Tetragonal V2CrAu from first principles

This crystal was modelled from V2FeAu (P4/mmm; itself made from TiFe by substitution) by replacing Fe by Cr.

Method
PBEsol: plane-wave DFT (VASP), gave the structure
MACE-MPA-0: machine-learned potential, relaxed for itself

Computing times, on virtual CPUs of a shared server
Method | k-points | One run
PBEsol (VASP) | 13×13×7 | 68 s on 1 CPU
MACE-MPA-0 | n/a | under 1 s on 1 CPU
One run is the wall time to compute the 4-atom cell from scratch, at fixed geometry with those k-points, plus any analysis of its bands, orbitals and charges, which differs between methods.

The density of states is a broadened average over interpolated bands, and can be 20% or more from the value at the Fermi level itself. The properties listed below are for a state with no moment on Cr. The Fermi velocity is from interpolated bands, which at times puts it 10 to 20% too low.

Structure
Tetragonal, P4/mmm (No. 123), with a = 2.963 Å, c = 6.154 Å
V 2g (0, 0, 0.212)
Cr 1c (1/2, 1/2, 0)
Au 1d (1/2, 1/2, 1/2)

Stability
At 0 K, MACE-MPA-0 finds no imaginary vibration in a supercell of 16 atoms.

Properties
Property | PBEsol | MACE-MPA-0
Formation energy (eV/atom) | −0.014 | −0.009
Volume per atom (Å³) | 13.51 | 14.07
Bulk modulus (GPa) | n/a | 150
Density of states at E_F (states/eV per atom) | 1.07 | n/a
Mean Fermi velocity (10⁵ m/s) | 2.7 | n/a

It has no band gap in PBEsol, and the states at the Fermi level are mainly V d.